Relaxed structures: Mg3Zr2TaZn3Sn3

The Ta and Zr atoms of Mg3Zr2TaZn3Sn3 were arranged in different patterns on the sites that they share. All patterns used one cell of 24 atoms with 6 of these sites, and the atoms and the lattice relaxed.

Mg3Zr2TaZn3Sn3 (P-1), P-1 order with 67% unlike pairs, relaxed in r2SCAN:
{"group": "P-1", "cell": {"a": 5.95, "b": 5.988, "c": 7.328, "alpha": 88.22, "beta": 88.94, "gamma": 60.93}, "sites": [["Mg", "1a", 0, 0, 0], ["Mg", "2i", 0.3395, 0.3337, 0.6719], ["Sn", "1c", 0, 0.5, 0], ["Sn", "2i", 0.337, 0.8315, 0.6727], ["Ta", "1e", 0.5, 0.5, 0], ["Zn", "1d", 0.5, 0, 0], ["Zn", "2i", 0.1676, 0.6636, 0.327], ["Zr", "2i", 0.1638, 0.1686, 0.3396]]}

Mg3Zr2TaZn3Sn3 (P-1), P-1 order with 67% unlike pairs, relaxed in PBEsol:
{"group": "P-1", "cell": {"a": 5.906, "b": 5.948, "c": 7.283, "alpha": 88.03, "beta": 88.8, "gamma": 61.06}, "sites": [["Mg", "1a", 0, 0, 0], ["Mg", "2i", 0.339, 0.3336, 0.6714], ["Sn", "1c", 0, 0.5, 0], ["Sn", "2i", 0.3371, 0.8311, 0.6727], ["Ta", "1e", 0.5, 0.5, 0], ["Zn", "1d", 0.5, 0, 0], ["Zn", "2i", 0.1677, 0.6637, 0.3275], ["Zr", "2i", 0.1638, 0.1682, 0.3403]]}

Mg3Zr2TaZn3Sn3 (P-1), P-1 order with 56% unlike pairs, relaxed in r2SCAN:
{"group": "P-1", "cell": {"a": 6.049, "b": 9.334, "c": 9.527, "alpha": 66.06, "beta": 72.39, "gamma": 71.42}, "sites": [["Mg", "2i", 0.0832, 0.2497, 0.089], ["Mg", "2i", 0.2488, 0.751, 0.2553], ["Mg", "2i", 0.4166, 0.2496, 0.4165], ["Sn", "1d", 0.5, 0, 0], ["Sn", "1g", 0, 0.5, 0.5], ["Sn", "2i", 0.1636, 0.9993, 0.6591], ["Sn", "2i", 0.3339, 0.5014, 0.831], ["Ta", "2i", 0.0865, 0.7415, 0.5853], ["Zn", "1a", 0, 0, 0], ["Zn", "1h", 0.5, 0.5, 0.5], ["Zn", "2i", 0.1644, 0.4977, 0.1702], ["Zn", "2i", 0.324, 0.9997, 0.3408], ["Zr", "2i", 0.2475, 0.2491, 0.7523], ["Zr", "2i", 0.4127, 0.7499, 0.9204]]}

Mg3Zr2TaZn3Sn3 (P-1), P-1 order with 56% unlike pairs, relaxed in PBEsol:
{"group": "P-1", "cell": {"a": 6.017, "b": 9.259, "c": 9.47, "alpha": 66.02, "beta": 72.46, "gamma": 71.39}, "sites": [["Mg", "2i", 0.0832, 0.2496, 0.0887], ["Mg", "2i", 0.2486, 0.7509, 0.2546], ["Mg", "2i", 0.4162, 0.2497, 0.4164], ["Sn", "1d", 0.5, 0, 0], ["Sn", "1g", 0, 0.5, 0.5], ["Sn", "2i", 0.1625, 0.9996, 0.6588], ["Sn", "2i", 0.3341, 0.5013, 0.832], ["Ta", "2i", 0.0881, 0.7398, 0.5856], ["Zn", "1a", 0, 0, 0], ["Zn", "1h", 0.5, 0.5, 0.5], ["Zn", "2i", 0.1647, 0.4982, 0.1693], ["Zn", "2i", 0.3247, 0.9997, 0.3403], ["Zr", "2i", 0.2483, 0.2491, 0.7526], ["Zr", "2i", 0.4124, 0.7508, 0.9201]]}

Mg3Zr2TaZn3Sn3 (P-1), P-1 order with 44% unlike pairs, relaxed in r2SCAN:
{"group": "P-1", "cell": {"a": 6.057, "b": 9.316, "c": 9.536, "alpha": 66.03, "beta": 72.34, "gamma": 71.37}, "sites": [["Mg", "1c", 0, 0.5, 0], ["Mg", "1f", 0.5, 0, 0.5], ["Mg", "2i", 0.1676, 0, 0.1609], ["Mg", "2i", 0.3341, 0.4998, 0.3335], ["Sn", "2i", 0.0847, 0.2479, 0.588], ["Sn", "2i", 0.2491, 0.7526, 0.7523], ["Sn", "2i", 0.4179, 0.2447, 0.9179], ["Ta", "2i", 0.3366, 0.9994, 0.8295], ["Zn", "2i", 0.081, 0.7565, 0.0815], ["Zn", "2i", 0.2563, 0.2456, 0.2477], ["Zn", "2i", 0.4204, 0.7547, 0.4109], ["Zr", "1b", 0, 0, 0.5], ["Zr", "1e", 0.5, 0.5, 0], ["Zr", "2i", 0.1644, 0.504, 0.6662]]}

Mg3Zr2TaZn3Sn3 (P-1), P-1 order with 44% unlike pairs, relaxed in PBEsol:
{"group": "P-1", "cell": {"a": 6.027, "b": 9.24, "c": 9.488, "alpha": 65.94, "beta": 72.34, "gamma": 71.3}, "sites": [["Mg", "1c", 0, 0.5, 0], ["Mg", "1f", 0.5, 0, 0.5], ["Mg", "2i", 0.1682, 0.0001, 0.1612], ["Mg", "2i", 0.3344, 0.5001, 0.3334], ["Sn", "2i", 0.0845, 0.2482, 0.5876], ["Sn", "2i", 0.2491, 0.7518, 0.7519], ["Sn", "2i", 0.4178, 0.2441, 0.9178], ["Ta", "2i", 0.3362, 0.9984, 0.8286], ["Zn", "2i", 0.0813, 0.7563, 0.0816], ["Zn", "2i", 0.2561, 0.2461, 0.248], ["Zn", "2i", 0.4203, 0.7543, 0.4114], ["Zr", "1b", 0, 0, 0.5], ["Zr", "1e", 0.5, 0.5, 0], ["Zr", "2i", 0.1638, 0.5039, 0.6663]]}
